Relaxed structures: CeH2P2O6

In a sheet of CeH2P2O6, one Ce atom in 4 was replaced by La or Ta. All runs used one cell of 44 atoms, in which the atoms and the in-plane lattice relaxed.

A sheet of CeH2P2O6, relaxed in PBEsol (our DFT code):
44
Lattice="11.4486 0 0 -5.7243 9.9148 0 0 0 19.2326" pbc="T T F"
H 2.862 1.652 6.503
H 8.586 1.652 6.503
H 0 6.61 6.503
H 5.724 6.61 6.503
P 2.862 1.652 7.917
P 8.586 1.652 7.917
P 0 6.61 7.917
P 5.724 6.61 7.917
O 1.589 0.917 8.355
O 4.135 0.917 8.355
O 7.313 0.917 8.355
O 9.86 0.917 8.355
O 2.862 3.123 8.355
O 8.586 3.123 8.355
O -1.273 5.875 8.355
O 1.273 5.875 8.355
O 4.451 5.875 8.355
O 6.998 5.875 8.355
O 0 8.08 8.355
O 5.724 8.08 8.355
Ce 0 0 9.616
Ce 5.724 0 9.616
Ce -2.862 4.957 9.616
Ce 2.862 4.957 9.616
O 0 1.835 10.878
O 5.724 1.835 10.878
O -1.273 4.04 10.878
O 1.273 4.04 10.878
O 4.451 4.04 10.878
O 6.998 4.04 10.878
O -2.862 6.792 10.878
O 2.862 6.792 10.878
O -4.135 8.998 10.878
O -1.589 8.998 10.878
O 1.589 8.998 10.878
O 4.136 8.998 10.878
P 0 3.305 11.315
P 5.724 3.305 11.315
P -2.862 8.262 11.315
P 2.862 8.262 11.315
H 0 3.305 12.729
H 5.724 3.305 12.729
H -2.862 8.262 12.729
H 2.862 8.262 12.729

A sheet of CeH2P2O6, relaxed in GAM (VASP):
44
Lattice="11.5509 0 0 -5.7755 10.0034 0 0 0 19.2326" pbc="T T F"
H 2.888 1.667 6.476
H 8.663 1.667 6.476
H 0 6.669 6.476
H 5.775 6.669 6.476
P 2.888 1.667 7.878
P 8.663 1.667 7.878
P 0 6.669 7.878
P 5.775 6.669 7.878
O 1.617 0.934 8.31
O 4.159 0.934 8.31
O 7.392 0.934 8.31
O 9.934 0.934 8.31
O 2.888 3.135 8.31
O 8.663 3.135 8.31
O -1.271 5.935 8.31
O 1.271 5.935 8.31
O 4.505 5.935 8.31
O 7.046 5.935 8.31
O 0 8.136 8.31
O 5.775 8.136 8.31
Ce 0 0 9.616
Ce 5.775 0 9.616
Ce -2.888 5.002 9.616
Ce 2.888 5.002 9.616
O 0 1.867 10.922
O 5.775 1.867 10.922
O -1.271 4.068 10.922
O 1.271 4.068 10.922
O 4.505 4.068 10.922
O 7.046 4.068 10.922
O -2.888 6.869 10.922
O 2.888 6.869 10.922
O -4.159 9.07 10.922
O -1.617 9.07 10.922
O 1.617 9.07 10.922
O 4.159 9.07 10.922
P 0 3.334 11.354
P 5.775 3.334 11.354
P -2.888 8.336 11.354
P 2.888 8.336 11.354
H 0 3.334 12.757
H 5.775 3.334 12.757
H -2.888 8.336 12.757
H 2.888 8.336 12.757

A sheet of CeH2P2O6, relaxed in r2SCAN (our DFT code):
44
Lattice="11.4548 0 0 -5.7274 9.9201 0 0 0 19.2326" pbc="T T F"
H 2.864 1.653 6.515
H 8.591 1.653 6.515
H 0 6.613 6.515
H 5.727 6.613 6.515
P 2.864 1.653 7.914
P 8.591 1.653 7.914
P 0 6.613 7.914
P 5.727 6.613 7.914
O 1.598 0.922 8.35
O 4.13 0.922 8.35
O 7.325 0.922 8.35
O 9.857 0.922 8.35
O 2.864 3.115 8.35
O 8.591 3.115 8.35
O -1.266 5.882 8.35
O 1.266 5.882 8.35
O 4.461 5.882 8.35
O 6.993 5.882 8.35
O 0 8.075 8.35
O 5.727 8.075 8.35
Ce 0 0 9.616
Ce 5.727 0 9.616
Ce -2.864 4.96 9.616
Ce 2.864 4.96 9.616
O 0 1.845 10.882
O 5.727 1.845 10.882
O -1.266 4.038 10.882
O 1.266 4.038 10.882
O 4.461 4.038 10.882
O 6.993 4.038 10.882
O -2.864 6.805 10.882
O 2.864 6.805 10.882
O -4.13 8.998 10.882
O -1.598 8.998 10.882
O 1.598 8.998 10.882
O 4.13 8.998 10.882
P 0 3.307 11.318
P 5.727 3.307 11.318
P -2.864 8.267 11.318
P 2.864 8.267 11.318
H 0 3.307 12.717
H 5.727 3.307 12.717
H -2.864 8.267 12.717
H 2.864 8.267 12.717

A sheet of CeH2P2O6, relaxed in HSE06 (our DFT code):
44
Lattice="11.3845 0 0 -5.6922 9.8593 0 0 0 19.2326" pbc="T T F"
H 2.846 1.643 6.523
H 8.538 1.643 6.523
H 0 6.573 6.523
H 5.692 6.573 6.523
P 2.846 1.643 7.922
P 8.538 1.643 7.922
P 0 6.573 7.922
P 5.692 6.573 7.922
O 1.583 0.914 8.359
O 4.109 0.914 8.359
O 7.275 0.914 8.359
O 9.802 0.914 8.359
O 2.846 3.102 8.359
O 8.538 3.102 8.359
O -1.263 5.843 8.359
O 1.263 5.843 8.359
O 4.429 5.843 8.359
O 6.956 5.843 8.359
O 0 8.032 8.359
O 5.692 8.032 8.359
Ce 0 0 9.616
Ce 5.692 0 9.616
Ce -2.846 4.93 9.616
Ce 2.846 4.93 9.616
O 0 1.828 10.874
O 5.692 1.828 10.874
O -1.263 4.016 10.874
O 1.263 4.016 10.874
O 4.429 4.016 10.874
O 6.956 4.016 10.874
O -2.846 6.757 10.874
O 2.846 6.757 10.874
O -4.109 8.945 10.874
O -1.583 8.945 10.874
O 1.583 8.945 10.874
O 4.109 8.945 10.874
P 0 3.286 11.311
P 5.692 3.286 11.311
P -2.846 8.216 11.311
P 2.846 8.216 11.311
H 0 3.286 12.71
H 5.692 3.286 12.71
H -2.846 8.216 12.71
H 2.846 8.216 12.71

A sheet of CeH2P2O6, relaxed in HISS (our DFT code):
44
Lattice="11.3486 0 0 -5.6743 9.8281 0 0 0 19.2326" pbc="T T F"
H 2.837 1.638 6.539
H 8.511 1.638 6.539
H 0 6.552 6.539
H 5.674 6.552 6.539
P 2.837 1.638 7.928
P 8.511 1.638 7.928
P 0 6.552 7.928
P 5.674 6.552 7.928
O 1.582 0.913 8.366
O 4.093 0.913 8.366
O 7.256 0.913 8.366
O 9.767 0.913 8.366
O 2.837 3.088 8.366
O 8.511 3.088 8.366
O -1.255 5.827 8.366
O 1.255 5.827 8.366
O 4.419 5.827 8.366
O 6.93 5.827 8.366
O 0 8.002 8.366
O 5.674 8.002 8.366
Ce 0 0 9.616
Ce 5.674 0 9.616
Ce -2.837 4.914 9.616
Ce 2.837 4.914 9.616
O 0 1.826 10.867
O 5.674 1.826 10.867
O -1.255 4.001 10.867
O 1.255 4.001 10.867
O 4.419 4.001 10.867
O 6.93 4.001 10.867
O -2.837 6.741 10.867
O 2.837 6.741 10.867
O -4.093 8.915 10.867
O -1.582 8.915 10.867
O 1.582 8.915 10.867
O 4.093 8.915 10.867
P 0 3.276 11.305
P 5.674 3.276 11.305
P -2.837 8.19 11.305
P 2.837 8.19 11.305
H 0 3.276 12.694
H 5.674 3.276 12.694
H -2.837 8.19 12.694
H 2.837 8.19 12.694

La substituting for Ce in a sheet of CeH2P2O6, 1 in 4, relaxed in PBEsol (our DFT code):
44
Lattice="11.545 0 0 -5.7725 9.9983 0 0 0 19.2326" pbc="T T F"
H 3.056 1.764 6.469
H 8.489 1.764 6.469
H 5.773 6.47 6.469
H 0 6.666 6.513
P 2.95 1.703 7.878
P 8.595 1.703 7.878
P 5.773 6.591 7.878
P 0 6.666 7.926
O 1.678 0.969 8.242
O 9.867 0.969 8.242
O 5.773 8.061 8.242
O 4.215 0.966 8.364
O 7.33 0.966 8.364
O 2.944 3.167 8.364
O 8.601 3.167 8.364
O -1.274 5.93 8.363
O 1.274 5.93 8.363
O 4.502 5.865 8.364
O 7.043 5.865 8.364
O 0 8.137 8.363
La 0 0 9.616
Ce 5.773 0 9.616
Ce -2.886 4.999 9.616
Ce 2.886 4.999 9.616
O 5.773 1.861 10.869
O -1.271 4.133 10.868
O 1.271 4.133 10.868
O 4.498 4.069 10.869
O 7.047 4.069 10.869
O -2.828 6.831 10.868
O 2.828 6.831 10.868
O -1.557 9.032 10.868
O 1.557 9.032 10.868
O 0 1.937 10.991
O -4.095 9.03 10.991
O 4.095 9.03 10.991
P 5.773 3.333 11.306
P 0 3.407 11.355
P -2.822 8.295 11.355
P 2.822 8.295 11.355
H 5.773 3.333 12.72
H 0 3.529 12.764
H -2.717 8.234 12.764
H 2.717 8.234 12.764

La substituting for Ce in a sheet of CeH2P2O6, 1 in 4, relaxed in GAM (VASP):
44
Lattice="11.6259 0 0 -5.8129 10.0683 0 0 0 19.2326" pbc="T T F"
H 3.052 1.762 6.444
H 8.573 1.762 6.444
H 5.813 6.544 6.444
H 0 6.712 6.474
P 2.96 1.709 7.842
P 8.666 1.709 7.842
P 5.813 6.651 7.842
P 0 6.712 7.876
O 1.691 0.976 8.212
O 9.935 0.976 8.212
O 5.813 8.116 8.212
O 4.224 0.975 8.317
O 7.402 0.975 8.317
O 2.956 3.171 8.317
O 8.67 3.171 8.317
O 4.545 5.923 8.317
O 7.081 5.923 8.317
O -1.271 5.978 8.309
O 1.271 5.978 8.309
O 0 8.18 8.309
La 0 0 9.616
Ce 5.813 0 9.616
Ce -2.906 5.034 9.616
Ce 2.906 5.034 9.616
O 5.813 1.888 10.924
O -1.268 4.145 10.915
O 1.268 4.145 10.915
O 4.542 4.09 10.924
O 7.084 4.09 10.924
O -2.857 6.898 10.915
O 2.857 6.898 10.915
O -1.589 9.093 10.915
O 1.589 9.093 10.915
O 0 1.953 11.02
O -4.122 9.092 11.02
O 4.122 9.092 11.02
P 0 3.418 11.391
P 5.813 3.356 11.357
P -2.853 8.359 11.391
P 2.853 8.359 11.391
H 5.813 3.356 12.759
H 0 3.525 12.789
H -2.761 8.306 12.789
H 2.761 8.306 12.789

La substituting for Ce in a sheet of CeH2P2O6, 1 in 4, relaxed in r2SCAN (our DFT code):
44
Lattice="11.5592 0 0 -5.7796 10.0106 0 0 0 19.2326" pbc="T T F"
H 3.064 1.769 6.479
H 8.495 1.769 6.479
H 5.78 6.472 6.479
H 0 6.674 6.527
P 2.96 1.709 7.873
P 8.6 1.709 7.873
P 5.78 6.593 7.873
P 0 6.674 7.926
O 1.694 0.978 8.235
O 9.866 0.978 8.235
O 5.78 8.055 8.235
O 4.215 0.974 8.358
O 7.344 0.974 8.358
O 2.951 3.164 8.358
O 8.608 3.164 8.358
O -1.267 5.942 8.361
O 1.267 5.942 8.361
O 4.515 5.873 8.358
O 7.044 5.873 8.358
O 0 8.137 8.361
La 0 0 9.616
Ce 5.78 0 9.616
Ce -2.89 5.005 9.616
Ce 2.89 5.005 9.616
O 5.78 1.873 10.871
O -1.264 4.138 10.875
O 1.264 4.138 10.875
O 4.512 4.069 10.871
O 7.047 4.069 10.871
O -2.828 6.847 10.875
O 2.828 6.847 10.875
O -1.564 9.037 10.875
O 1.564 9.037 10.875
O 0 1.956 10.998
O -4.086 9.033 10.998
O 4.086 9.033 10.998
P 5.78 3.337 11.306
P 0 3.417 11.36
P -2.82 8.302 11.36
P 2.82 8.302 11.36
H 5.78 3.337 12.705
H 0 3.538 12.754
H -2.715 8.241 12.754
H 2.715 8.241 12.754

Ta substituting for Ce in a sheet of CeH2P2O6, 1 in 4, spin-polarized, relaxed in PBEsol (our DFT code):
44
Lattice="11.2679 0 0 -5.634 9.7583 0 0 0 19.2326" pbc="T T F"
H 0 6.506 6.442
H 2.515 1.452 6.544
H 8.753 1.452 6.544
H 5.634 6.854 6.544
P 2.665 1.538 7.945
P 8.603 1.538 7.945
P 0 6.506 7.856
P 5.634 6.681 7.945
O 3.939 0.804 8.326
O 7.329 0.804 8.326
O 2.666 3.009 8.326
O 8.602 3.009 8.326
O -1.267 5.774 8.305
O 1.267 5.774 8.305
O 4.361 5.945 8.326
O 6.907 5.945 8.326
O 0 7.968 8.305
O 1.397 0.807 8.495
O 9.871 0.807 8.495
O 5.634 8.145 8.495
Ta 0 0 9.616
Ce 5.634 0 9.616
Ce -2.817 4.879 9.616
Ce 2.817 4.879 9.616
O 0 1.613 10.738
O -4.237 8.952 10.738
O 4.237 8.952 10.738
O 5.634 1.79 10.928
O -1.273 3.813 10.907
O 1.273 3.813 10.907
O 4.367 3.984 10.928
O 6.901 3.984 10.928
O -2.968 6.749 10.907
O 2.968 6.749 10.907
O -1.695 8.954 10.907
O 1.695 8.954 10.907
P 0 3.077 11.288
P -2.969 8.22 11.288
P 2.969 8.22 11.288
P 5.634 3.253 11.377
H 0 2.904 12.689
H -3.119 8.306 12.689
H 3.119 8.306 12.689
H 5.634 3.253 12.79

Ta substituting for Ce in a sheet of CeH2P2O6, 1 in 4, spin-polarized, relaxed in GAM (VASP):
44
Lattice="11.3233 0 0 -5.6616 9.8062 0 0 0 19.2326" pbc="T T F"
H 0 6.537 6.418
H 2.494 1.44 6.533
H 8.829 1.44 6.533
H 5.662 6.926 6.533
P 0 6.537 7.82
P 2.66 1.536 7.92
P 8.664 1.536 7.92
P 5.662 6.735 7.92
O 3.937 0.806 8.286
O 7.387 0.806 8.286
O 2.666 3.006 8.286
O 8.657 3.006 8.286
O -1.264 5.808 8.264
O 1.264 5.808 8.264
O 4.391 5.994 8.286
O 6.932 5.994 8.286
O 0 7.997 8.264
O 1.402 0.809 8.484
O 9.921 0.809 8.484
O 5.662 8.187 8.484
Ta 0 0 9.616
Ce 5.662 0 9.616
Ce -2.831 4.903 9.616
Ce 2.831 4.903 9.616
O 0 1.619 10.749
O -4.26 8.997 10.749
O 4.26 8.997 10.749
O -1.27 3.812 10.946
O 1.27 3.812 10.946
O -2.995 6.8 10.946
O 2.995 6.8 10.946
O -1.725 9 10.946
O 1.725 9 10.946
O 5.662 1.809 10.969
O 4.398 3.999 10.969
O 6.926 3.999 10.969
P 0 3.071 11.313
P -3.002 8.271 11.313
P 3.002 8.271 11.313
P 5.662 3.269 11.413
H 0 2.88 12.7
H -3.168 8.366 12.7
H 3.168 8.366 12.7
H 5.662 3.269 12.815

Ta substituting for Ce in a sheet of CeH2P2O6, 1 in 4, spin-polarized, relaxed in r2SCAN (our DFT code):
44
Lattice="11.2694 0 0 -5.6347 9.7596 0 0 0 19.2326" pbc="T T F"
H 0 6.506 6.453
H 2.505 1.446 6.556
H 8.765 1.446 6.556
H 5.635 6.867 6.556
P 2.658 1.534 7.942
P 8.612 1.534 7.942
P 0 6.506 7.852
P 5.635 6.691 7.942
O 3.926 0.805 8.32
O 7.344 0.805 8.32
O 2.66 2.997 8.32
O 8.609 2.997 8.32
O -1.259 5.779 8.299
O 1.259 5.779 8.299
O 4.369 5.957 8.32
O 6.9 5.957 8.32
O 0 7.961 8.299
O 1.398 0.807 8.495
O 9.871 0.807 8.495
O 5.635 8.145 8.495
Ta 0 0 9.616
Ce 5.635 0 9.616
Ce -2.817 4.88 9.616
Ce 2.817 4.88 9.616
O 0 1.615 10.738
O -4.236 8.952 10.738
O 4.236 8.952 10.738
O 5.635 1.799 10.934
O -1.266 3.802 10.913
O 1.266 3.802 10.913
O 4.375 3.98 10.934
O 6.894 3.98 10.934
O -2.975 6.762 10.913
O 2.975 6.762 10.913
O -1.709 8.954 10.913
O 1.709 8.954 10.913
P 0 3.069 11.29
P -2.977 8.225 11.29
P 2.977 8.225 11.29
P 5.635 3.253 11.381
H 0 2.892 12.677
H -3.13 8.313 12.677
H 3.13 8.313 12.677
H 5.635 3.253 12.78
